Relaxed structures from a DFT study of As on Ce's site in CeO2 (Fm-3m)

They can include metastable forms and reference structures, such as a clean host or a free molecule. Learned potentials proposed many of the starting structures, and made any amorphous part.

A periodic cell (AsCe19O40, net moment 1 μB), relaxed in DD-RSH-CAM:
60
Lattice="-2.7188 5.4377 8.1565 8.1565 5.4377 2.7188 -8.1565 5.4377 -2.7188" pbc="T T T"
O -6.65 6.931 -1.231
Ce -5.468 5.438 -0.035
Ce -2.711 2.734 0.083
Ce -2.71 8.14 0.083
O -1.339 4.122 1.339
O 1.379 4.112 1.336
O -1.339 6.754 1.339
O 1.378 6.762 1.336
O -4.134 9.518 1.333
O -4.053 4.06 1.369
O -6.806 6.791 1.409
O -4.053 6.814 1.369
O -1.509 9.371 1.477
O 1.507 9.38 1.489
Ce -2.698 10.875 2.648
Ce 0.004 2.672 2.669
Ce -2.702 5.438 2.72
Ce 2.723 5.437 2.712
Ce -5.459 8.153 2.71
Ce 0.004 8.202 2.669
O -1.362 4.063 4.072
O 1.353 4.088 4.062
O -4.096 6.808 4.078
O -1.363 6.81 4.073
O 1.353 6.788 4.062
O 4.022 6.794 4.052
O -6.861 9.51 4.054
O -4.097 9.511 4.059
O -1.365 9.536 4.106
O 1.349 9.523 4.129
O -9.649 9.645 4.069
O -4.096 12.239 4.058
O -1.364 12.212 4.106
O 6.647 6.942 4.196
Ce 0.061 5.437 5.345
Ce -2.718 8.245 5.357
Ce 2.697 8.159 5.429
Ce -5.456 10.875 5.441
Ce 0.003 10.875 5.445
Ce -2.718 13.505 5.357
O -3.948 6.67 6.788
O -1.493 6.667 6.786
O 1.295 6.802 6.773
O -6.751 9.536 6.779
O -4.066 9.483 6.767
O -1.349 9.47 6.79
O 1.369 9.531 6.814
O 4.061 9.505 6.796
O -6.751 12.214 6.779
O 1.369 12.218 6.814
O -4.067 12.267 6.767
O -1.349 12.28 6.789
As -2.721 5.437 7.337
Ce -2.701 10.875 8.147
Ce 2.658 10.875 8.079
Ce 0.01 8.144 8.244
Ce 0.01 13.605 8.244
O 1.406 9.499 9.504
O 4.209 9.643 9.505
O 1.406 12.251 9.503

A periodic cell (AsCe19O40, charge -1), relaxed in DD-RSH-CAM:
60
Lattice="-2.7188 5.4377 8.1565 8.1565 5.4377 2.7188 -8.1565 5.4377 -2.7188" pbc="T T T"
O -6.634 6.944 -1.224
Ce -5.454 5.437 -0.039
Ce -2.704 2.713 0.052
Ce -2.704 8.16 0.053
O -4.057 4.063 1.347
O -1.342 4.119 1.324
O 1.367 4.113 1.34
O -4.057 6.812 1.346
O -1.342 6.756 1.324
O 1.366 6.761 1.341
O -4.142 9.523 1.338
O -6.802 6.788 1.408
O -1.525 9.364 1.491
O 1.522 9.368 1.495
Ce 0 2.679 2.678
Ce -2.707 5.437 2.7
Ce 2.71 5.438 2.717
Ce -5.457 8.154 2.707
Ce 0 8.195 2.678
Ce -2.704 10.874 2.674
O -1.368 4.069 4.044
O -4.088 6.802 4.046
O -1.369 6.804 4.043
O -9.615 9.609 4.03
O 1.341 4.082 4.067
O 1.341 6.794 4.067
O 4.014 6.789 4.057
O -6.843 9.513 4.055
O -4.095 9.508 4.062
O -1.357 9.531 4.118
O 1.354 9.525 4.127
O -4.094 12.242 4.061
O -1.356 12.217 4.118
O 6.631 6.95 4.211
Ce 0.013 5.438 5.38
Ce -2.717 8.19 5.389
Ce 2.7 8.159 5.425
Ce -5.444 10.875 5.435
Ce -2.716 13.559 5.388
Ce 0.009 10.875 5.451
O -3.991 6.71 6.749
O -1.458 6.704 6.746
O 1.314 6.799 6.775
O -6.74 9.534 6.767
O -4.057 9.492 6.769
O -1.345 9.482 6.801
O 1.375 9.524 6.814
O 4.068 9.509 6.766
O -6.74 12.216 6.767
O 1.375 12.226 6.815
O -4.058 12.261 6.769
O -1.345 12.269 6.8
As -2.717 5.435 7.53
Ce -2.703 10.875 8.146
Ce 2.7 10.876 8.107
Ce 0.004 8.142 8.219
Ce 0.004 13.608 8.22
O 1.388 9.504 9.512
O 4.168 9.607 9.468
O 1.387 12.246 9.512

A periodic cell (AsCe19O40, net moment 1 μB), relaxed in DD-RSH-CAM:
60
Lattice="-2.7188 5.4377 8.1565 8.1565 5.4377 2.7188 -8.1565 5.4377 -2.7188" pbc="T T T"
As -8.154 5.439 -2.713
O -7.165 6.397 -1.705
O -4.331 6.813 -1.367
Ce -5.435 5.361 0.008
Ce 0.005 5.434 0.011
Ce -2.748 8.136 -0.05
Ce -2.706 2.74 0.06
O -0.982 9.906 1.008
O -6.793 6.882 1.174
O 1.278 3.794 1.328
O -4.113 4.012 1.254
O 3.944 4.207 1.345
O -1.381 4.283 1.41
O 1.456 6.549 1.362
O -1.238 6.969 1.369
O -4.121 6.712 1.519
O -4.002 9.514 1.464
O 1.656 9.174 1.632
Ce 2.741 5.378 2.745
Ce -2.723 5.492 2.737
Ce 0.064 8.118 2.711
Ce -5.437 8.175 2.721
Ce -2.768 10.964 2.731
Ce -0.086 2.753 2.775
O -1.429 9.429 3.893
O -1.384 6.707 4.013
O 3.956 6.746 4.039
O -4.007 12.321 4.022
O 1.423 4.157 4.093
O 1.282 6.871 4.102
O -6.974 9.443 4.063
O -4.18 9.596 4.112
O -1.31 4.002 4.249
O 1.332 9.605 4.192
O -1.34 12.14 4.192
O -4.085 6.888 4.281
O 6.518 7.115 4.377
O -9.864 9.932 4.439
Ce 0.019 5.532 5.443
Ce -2.637 8.201 5.394
Ce 2.724 8.175 5.421
Ce -5.465 10.838 5.43
Ce 0.023 10.932 5.415
Ce -2.775 13.572 5.442
O -1.086 7.139 6.532
O 4.091 9.612 6.611
O -1.335 9.771 6.742
O -4.067 11.962 6.739
O 1.379 12.16 6.684
O 1.487 6.713 6.79
O -6.676 9.593 6.77
O -3.992 9.224 6.854
O 1.396 9.437 6.855
O -1.367 12.53 6.866
O -3.723 6.405 7.18
Ce 0.002 8.178 8.106
Ce 2.728 10.787 8.117
Ce 0.068 13.548 8.241
O 3.846 9.234 9.141
O 1.56 12.326 9.444
